Tetragonal NbAuAl from first principles

The starting structure is a calculated one from the Alexandria database (agm001837841).

How was it computed?
We optimised the atoms and lattice with plane-wave r2SCAN in our DFT code, keeping the symmetry. For comparison we relaxed it with PBEsol (our DFT code).

Computing times, on virtual CPUs of a shared AMD EPYC server
Method | k-points | One run
r2SCAN (our DFT code) | 12×12×12 | 40 s on 1 CPU
PBEsol (our DFT code) | 12×12×12 | 18 s on 1 CPU
r2SCAN-L (VASP) | 12×12×12 | not given
rSCAN (GPAW) | 12×12×12 | not given
HSE06 (our DFT code) | 10×10×10 | 54 s on 4 CPUs
HSE12s (our DFT code) | 10×10×10 | 43 s on 4 CPUs
RPA@r2SCAN (VASP) | n/a | not given
PBEsol+DMFT (w2dynamics) | 18×18×18 | not given
One run is the wall time to compute the 3-atom cell from scratch, at fixed geometry with those k-points, plus any analysis of its bands, orbitals and charges, which differs between methods. The RPA's time for a cell covers about twenty starts of its program, on the primitive cell and several k-meshes, which count as one run. DMFT's k-points and times are for primitive cells, which can have fewer atoms, and one run covers its bands and all the iterations of its loop.

The plasma energy is the unscreened one, from the bands' slopes on the Fermi surface, which was sampled on a fine grid of its own, and not on the k-mesh. It is not the plasmon's energy, which is shifted by transitions between bands. Among metals that have been measured, Drude fits to optical data mostly come within 10% of such values for simple and noble metals. They are up to about 40% lower for transition metals and their compounds, and lower still for strongly correlated ones. The mean over directions is a root mean square, and can be far from the value in any one direction: here the values in the basal plane and along c differ by a factor of up to 1.7. Spin-orbit coupling can matter with Au: in tests on metals with 5d elements, it lowered the plasma energy by 5% typically and 17% at most. The resistivity is only the part that phonons cause in a perfect, ordered crystal, by the Boltzmann equation with harmonic phonons and no thermal expansion. In tests, half of 74 compounds measured 1.1 to 2 times r2SCAN's value, or 1.2 to 2.1 times PBEsol's, in part from their defects. A quarter measured more, carbides often several times as much, and a few about a third less than was computed. Spin-orbit coupling is left out, and can matter with Au: in tests with Ta, W, Re, Ir and Pt, leaving it out put the resistivity 4 to 36% low. The mean over directions is the inverse of the mean conductivity, and is near a polycrystal's value.

Where are the atoms?
Tetragonal, I4mm (No. 107), with a = 2.996 Å, c = 11.068 Å
Al 2a (0, 0, 0.3324)
Nb 2a (0, 0, 0.0007)
Au 2a (0, 0, 0.6850)

What is known of its stability?
At 0 K, r2SCAN finds no imaginary vibration in a supercell of 375 atoms. The RPA's numerical error is about 5 meV per atom in a crystal with a clear gap and 15 in one without, or at times three times that, so it doesn't resolve smaller differences. In RPA@r2SCAN (VASP), at the r2SCAN geometry, this crystal's formation energy from the elements is −0.310 eV/atom.

What does the calculation predict?
Property | Method and value
Formation energy (eV/atom) | r2SCAN gives −0.337, PBEsol gives −0.327
Volume per atom (Å³) | r2SCAN gives 16.56, PBEsol gives 16.30
Resistivity from phonons at 300 K (mean over directions), in μΩ cm | r2SCAN gives 38.6, PBEsol gives 45.0
Drude plasma energy (mean over directions), in eV | r2SCAN gives 4.15, PBEsol gives 4.07

It has no band gap in r2SCAN, and the states at the Fermi level are mainly Nb d. It has none in HSE06 or HSE12s either. Dynamical mean-field theory (PBEsol+DMFT in w2dynamics; U = 3 eV and J = 0.48 eV on Nb d) describes the paramagnet at 600 K. Such results depend on U and J. The paramagnet is a Fermi liquid. It has a mass enhancement of 1.1 and no large unscreened d moment.